Relaxed structures: NiPt2Au9

Biaxial strain was applied to NiPt2Au9 in the (001) plane. Positive strain is tensile. Indices refer to the conventional cell of the ordered crystal (C2/m). On the hexagonal axes of the simpler crystal in which Ni and Pt aren't told apart, (001) is of the type {0001}. The atoms and the rest of the lattice relaxed, so that the only stress is the imposed one.

NiPt2Au9 (C2/m), relaxed in r2SCAN:
{"group": "C2/m", "cell": {"a": 4.959, "b": 8.583, "c": 9.494, "beta": 99.99}, "sites": [["Au", "2d", 0, 0.5, 0.5], ["Au", "4h", 0, 0.1664, 0.5], ["Au", "4i", 0.248, 0, 0.7603], ["Au", "8j", 0.2453, 0.1644, 0.2407], ["Ni", "2a", 0, 0, 0], ["Pt", "4g", 0, 0.3329, 0]]}

NiPt2Au9 (C2/m), relaxed in HSE12 (doubtful: the cells may be in different spin or electronic states, so their differences needn't come from the stated change):
{"group": "C2/m", "cell": {"a": 4.979, "b": 8.509, "c": 9.534, "beta": 99.55}, "sites": [["Au", "2d", 0, 0.5, 0.5], ["Au", "4h", 0, 0.1658, 0.5], ["Au", "4i", 0.2495, 0, 0.7608], ["Au", "8j", 0.2472, 0.1652, 0.2421], ["Ni", "2a", 0, 0, 0], ["Pt", "4g", 0, 0.3302, 0]]}

NiPt2Au9 (C2/m), -1.5% biaxial strain in the (001) plane, relaxed in r2SCAN:
{"group": "C2/m", "cell": {"a": 4.883, "b": 8.454, "c": 9.668, "beta": 99.31}, "sites": [["Au", "2d", 0, 0.5, 0.5], ["Au", "4h", 0, 0.1664, 0.5], ["Au", "4i", 0.2494, 0.5, 0.2392], ["Au", "8j", 0.2444, 0.165, 0.2404], ["Ni", "2a", 0, 0, 0], ["Pt", "4g", 0, 0.333, 0]]}

NiPt2Au9 (C2/m), -1.5% biaxial strain in the (001) plane, relaxed in PBEsol:
{"group": "C2/m", "cell": {"a": 4.841, "b": 8.387, "c": 9.569, "beta": 99.56}, "sites": [["Au", "2d", 0, 0.5, 0.5], ["Au", "4h", 0, 0.1664, 0.5], ["Au", "4i", 0.2496, 0, 0.7596], ["Au", "8j", 0.2458, 0.1651, 0.2413], ["Ni", "2a", 0, 0, 0], ["Pt", "4g", 0, 0.3331, 0]]}

NiPt2Au9 (C2/m), -1.5% biaxial strain in the (001) plane, relaxed in HSE06:
{"group": "C2/m", "cell": {"a": 4.891, "b": 8.432, "c": 9.655, "beta": 99.29}, "sites": [["Au", "2d", 0, 0.5, 0.5], ["Au", "4h", 0, 0.1663, 0.5], ["Au", "4i", 0.2493, 0.5, 0.2396], ["Au", "8j", 0.2452, 0.1653, 0.2409], ["Ni", "2a", 0, 0, 0], ["Pt", "4g", 0, 0.3325, 0]]}

NiPt2Au9 (C2/m), +1.5% biaxial strain in the (001) plane, relaxed in r2SCAN:
{"group": "C2/m", "cell": {"a": 5.032, "b": 8.712, "c": 9.317, "beta": 100.35}, "sites": [["Au", "2d", 0, 0.5, 0.5], ["Au", "4h", 0, 0.1666, 0.5], ["Au", "4i", 0.2471, 0, 0.7599], ["Au", "8j", 0.2443, 0.1637, 0.2411], ["Ni", "2a", 0, 0, 0], ["Pt", "4g", 0, 0.3328, 0]]}

NiPt2Au9 (C2/m), +1.5% biaxial strain in the (001) plane, relaxed in PBEsol:
{"group": "C2/m", "cell": {"a": 4.989, "b": 8.642, "c": 9.24, "beta": 100.34}, "sites": [["Au", "2d", 0, 0.5, 0.5], ["Au", "4h", 0, 0.1667, 0.5], ["Au", "4i", 0.2474, 0, 0.7589], ["Au", "8j", 0.2447, 0.164, 0.2418], ["Ni", "2a", 0, 0, 0], ["Pt", "4g", 0, 0.333, 0]]}

NiPt2Au9 (C2/m), +1.5% biaxial strain in the (001) plane, relaxed in HSE06:
{"group": "C2/m", "cell": {"a": 5.04, "b": 8.689, "c": 9.335, "beta": 100.19}, "sites": [["Au", "2d", 0, 0.5, 0.5], ["Au", "4h", 0, 0.1664, 0.5], ["Au", "4i", 0.248, 0, 0.76], ["Au", "8j", 0.245, 0.1642, 0.2413], ["Ni", "2a", 0, 0, 0], ["Pt", "4g", 0, 0.3322, 0]]}

NiPt2Au9 (C2/m), +3% biaxial strain in the (001) plane, relaxed in r2SCAN:
{"group": "C2/m", "cell": {"a": 5.107, "b": 8.841, "c": 9.16, "beta": 100.74}, "sites": [["Au", "2d", 0, 0.5, 0.5], ["Au", "4h", 0, 0.1669, 0.5], ["Au", "4i", 0.2455, 0, 0.7596], ["Au", "8j", 0.2439, 0.163, 0.2413], ["Ni", "2a", 0, 0, 0], ["Pt", "4g", 0, 0.3326, 0]]}

NiPt2Au9 (C2/m), +3% biaxial strain in the (001) plane, relaxed in PBEsol:
{"group": "C2/m", "cell": {"a": 5.062, "b": 8.77, "c": 9.088, "beta": 100.73}, "sites": [["Au", "2d", 0, 0.5, 0.5], ["Au", "4h", 0, 0.167, 0.5], ["Au", "4i", 0.2461, 0, 0.7585], ["Au", "8j", 0.2442, 0.1634, 0.2421], ["Ni", "2a", 0, 0, 0], ["Pt", "4g", 0, 0.3329, 0]]}

NiPt2Au9 (C2/m), +3% biaxial strain in the (001) plane, relaxed in HSE06:
{"group": "C2/m", "cell": {"a": 5.114, "b": 8.817, "c": 9.185, "beta": 100.52}, "sites": [["Au", "2d", 0, 0.5, 0.5], ["Au", "4h", 0, 0.1665, 0.5], ["Au", "4i", 0.2468, 0, 0.7598], ["Au", "8j", 0.2443, 0.1636, 0.2415], ["Ni", "2a", 0, 0, 0], ["Pt", "4g", 0, 0.3322, 0]]}

NiPt2Au9 (C2/m), +3% biaxial strain in the (001) plane, relaxed in HSE12 (doubtful: the cells may be in different spin or electronic states, so their differences needn't come from the stated change):
{"group": "C2/m", "cell": {"a": 5.129, "b": 8.769, "c": 9.188, "beta": 100.2}, "sites": [["Au", "2d", 0, 0.5, 0.5], ["Au", "4h", 0, 0.1661, 0.5], ["Au", "4i", 0.2468, 0, 0.7608], ["Au", "8j", 0.2453, 0.1638, 0.2419], ["Ni", "2a", 0, 0, 0], ["Pt", "4g", 0, 0.3307, 0]]}

NiPt2Au9 (C2/m), +3% biaxial strain in the (001) plane, other dimensions held, relaxed in r2SCAN:
{"group": "C2/m", "cell": {"a": 5.107, "b": 8.841, "c": 9.504, "beta": 100.33}, "sites": [["Au", "2d", 0, 0.5, 0.5], ["Au", "4h", 0, 0.1663, 0.5], ["Au", "4i", 0.2474, 0, 0.7619], ["Au", "8j", 0.244, 0.1636, 0.2397], ["Ni", "2a", 0, 0, 0], ["Pt", "4g", 0, 0.3324, 0]]}

NiPt2Au9 (C2/m), +3% biaxial strain in the (001) plane, other dimensions held, relaxed in PBEsol:
{"group": "C2/m", "cell": {"a": 5.062, "b": 8.77, "c": 9.411, "beta": 100.26}, "sites": [["Au", "2d", 0, 0.5, 0.5], ["Au", "4h", 0, 0.1664, 0.5], ["Au", "4i", 0.2479, 0, 0.7603], ["Au", "8j", 0.2444, 0.164, 0.2408], ["Ni", "2a", 0, 0, 0], ["Pt", "4g", 0, 0.3328, 0]]}

NiPt2Au9 (C2/m), +3% biaxial strain in the (001) plane, other dimensions held, relaxed in HSE06:
{"group": "C2/m", "cell": {"a": 5.114, "b": 8.817, "c": 9.514, "beta": 100.23}, "sites": [["Au", "2d", 0, 0.5, 0.5], ["Au", "4h", 0, 0.166, 0.5], ["Au", "4i", 0.2484, 0, 0.7618], ["Au", "8j", 0.2452, 0.1642, 0.2401], ["Ni", "2a", 0, 0, 0], ["Pt", "4g", 0, 0.3315, 0]]}
